Relaxed structures: Si

In pure Si, a fraction x of the Si atoms was replaced by Sn. Every composition used one cell of 8 atoms, and the atoms and the lattice relaxed.

Si (Fd-3m), relaxed in revPBE (Quantum ESPRESSO):
{"group": "Fd-3m", "origin": 2, "cell": {"a": 5.479}, "sites": [["Si", "8a", 0.125, 0.125, 0.125]]}

Si (Fd-3m), relaxed in LDA (SIESTA):
{"group": "Fd-3m", "origin": 2, "cell": {"a": 5.428}, "sites": [["Si", "8a", 0.125, 0.125, 0.125]]}

SnSi (F-43m), relaxed in revPBE (Quantum ESPRESSO):
{"group": "F-43m", "cell": {"a": 6.097}, "sites": [["Si", "4b", 0, 0, 0.5], ["Sn", "4c", 0.25, 0.25, 0.25]]}

Sn3Si (P-4m2), relaxed in PBE (VASP):
{"group": "P-4m2", "cell": {"a": 4.482, "c": 6.397}, "sites": [["Si", "1a", 0, 0, 0], ["Sn", "1c", 0.5, 0.5, 0.5], ["Sn", "2g", 0, 0.5, 0.7714]]}
